Relaxed structures: PtAg

The outermost plane of Ag on both faces of a (10-11) film of PtAg was replaced by Cu, Zn or Au. The film has 16 atoms in its cell. They relaxed, at the in-plane lattice that an earlier step gave it.

A (10-11) film of PtAg, about 9 Å thick ({20-21} on the underlying hexagonal axes), relaxed in PBEsol:
16
Lattice="2.7661 0 0 -1.3831 9.7561 0 0 0 22.0969" pbc="T T F"
Ag 0 6.436 6.499
Pt 0 8.94 7.619
Pt 0 1.448 7.76
Ag 0 4.183 8.281
Ag 1.383 6.747 8.851
Pt 1.383 2.186 9.932
Pt 1.383 9.365 9.951
Ag 1.383 4.815 10.801
Ag 0 7.286 11.296
Pt 0 2.736 12.146
Pt 1.383 0.159 12.165
Ag 0 5.354 13.246
Ag 1.383 7.918 13.816
Pt 0 0.897 14.337
Pt 1.383 3.161 14.478
Ag 1.383 5.665 15.598

A (10-11) film of PtAg, about 9 Å thick ({20-21} on the underlying hexagonal axes), relaxed in r2SCAN:
16
Lattice="2.7661 0 0 -1.3831 9.7561 0 0 0 22.0969" pbc="T T F"
Ag 0 6.47 6.401
Pt 0 8.959 7.581
Pt 0 1.476 7.728
Ag 0 4.209 8.193
Ag 1.383 6.754 8.804
Pt 1.383 2.219 9.912
Pt 1.383 9.366 9.949
Ag 1.383 4.828 10.789
Ag 0 7.273 11.308
Pt 0 2.735 12.148
Pt 1.383 0.126 12.185
Ag 0 5.347 13.293
Ag 1.383 7.892 13.904
Pt 0 0.869 14.369
Pt 1.383 3.142 14.516
Ag 1.383 5.631 15.696

A (10-11) film of PtAg, about 9 Å thick ({20-21} on the underlying hexagonal axes), with Cu for the outermost Ag, relaxed in PBEsol:
16
Lattice="2.7661 0 0 -1.3831 9.7561 0 0 0 22.1003" pbc="T T F"
Cu 0 6.569 6.75
Pt 0 8.927 7.622
Pt 0 1.446 7.755
Ag 0 4.217 8.245
Ag 1.383 6.749 8.882
Pt 1.383 2.194 9.917
Pt 1.383 9.377 9.962
Ag 1.383 4.807 10.792
Ag 0 7.294 11.308
Pt 0 2.724 12.138
Pt 1.383 0.151 12.184
Ag 0 5.352 13.218
Ag 1.383 7.884 13.855
Pt 0 0.899 14.346
Pt 1.383 3.174 14.478
Cu 1.383 5.532 15.35

A (10-11) film of PtAg, about 9 Å thick ({20-21} on the underlying hexagonal axes), with Cu for the outermost Ag, relaxed in r2SCAN:
16
Lattice="2.7661 0 0 -1.3831 9.7561 0 0 0 22.1003" pbc="T T F"
Cu 0 6.608 6.678
Pt 0 8.951 7.579
Pt 0 1.477 7.724
Ag 0 4.246 8.146
Ag 1.383 6.76 8.839
Pt 1.383 2.229 9.895
Pt 1.383 9.379 9.962
Ag 1.383 4.822 10.781
Ag 0 7.28 11.319
Pt 0 2.722 12.139
Pt 1.383 0.116 12.205
Ag 0 5.341 13.261
Ag 1.383 7.855 13.954
Pt 0 0.868 14.376
Pt 1.383 3.15 14.521
Cu 1.383 5.493 15.423

A (10-11) film of PtAg, about 9 Å thick ({20-21} on the underlying hexagonal axes), with Zn for the outermost Ag, relaxed in PBEsol:
16
Lattice="2.7661 0 0 -1.3831 9.7561 0 0 0 22.1003" pbc="T T F"
Zn 0 6.591 6.657
Pt 0 1.456 7.722
Pt 0 8.907 7.663
Ag 0 4.2 8.24
Ag 1.383 6.741 8.879
Pt 1.383 2.175 9.891
Pt 1.383 9.385 9.985
Ag 1.383 4.799 10.782
Ag 0 7.302 11.319
Pt 0 2.716 12.115
Pt 1.383 0.17 12.209
Ag 0 5.36 13.221
Ag 1.383 7.901 13.861
Pt 0 0.889 14.378
Pt 1.383 3.194 14.437
Zn 1.383 5.51 15.443

A (10-11) film of PtAg, about 9 Å thick ({20-21} on the underlying hexagonal axes), with Zn for the outermost Ag, relaxed in r2SCAN:
16
Lattice="2.7661 0 0 -1.3831 9.7561 0 0 0 22.1003" pbc="T T F"
Zn 0 6.679 6.565
Pt 0 8.947 7.646
Pt 0 1.504 7.666
Ag 0 4.249 8.137
Ag 1.383 6.763 8.839
Pt 1.383 2.214 9.846
Pt 1.383 9.398 10.006
Ag 1.383 4.815 10.763
Ag 0 7.286 11.337
Pt 0 2.703 12.094
Pt 1.383 0.131 12.254
Ag 0 5.338 13.261
Ag 1.383 7.852 13.963
Pt 0 0.841 14.434
Pt 1.383 3.154 14.454
Zn 1.383 5.422 15.535

A (10-11) film of PtAg, about 9 Å thick ({20-21} on the underlying hexagonal axes), with Au for the outermost Ag, relaxed in PBEsol:
16
Lattice="2.7661 0 0 -1.3831 9.7561 0 0 0 22.1003" pbc="T T F"
Au 0 6.444 6.525
Pt 0 8.947 7.57
Pt 0 1.444 7.786
Ag 0 4.18 8.261
Ag 1.383 6.757 8.888
Pt 1.383 9.366 9.931
Pt 1.383 2.195 9.95
Ag 1.383 4.809 10.795
Ag 0 7.292 11.305
Pt 1.383 0.15 12.15
Pt 0 2.735 12.169
Ag 0 5.344 13.213
Ag 1.383 7.921 13.839
Pt 0 0.901 14.315
Pt 1.383 3.154 14.53
Au 1.383 5.657 15.575

A (10-11) film of PtAg, about 9 Å thick ({20-21} on the underlying hexagonal axes), with Au for the outermost Ag, relaxed in r2SCAN:
16
Lattice="2.7661 0 0 -1.3831 9.7561 0 0 0 22.1003" pbc="T T F"
Au 0 6.465 6.427
Pt 0 8.96 7.511
Pt 0 1.459 7.769
Ag 0 4.197 8.179
Ag 1.383 6.759 8.838
Pt 1.383 2.229 9.939
Pt 1.383 9.361 9.921
Ag 1.383 4.825 10.79
Ag 0 7.276 11.31
Pt 1.383 0.116 12.161
Pt 0 2.74 12.179
Ag 0 5.342 13.262
Ag 1.383 7.905 13.921
Pt 0 0.886 14.331
Pt 1.383 3.141 14.589
Au 1.383 5.637 15.673
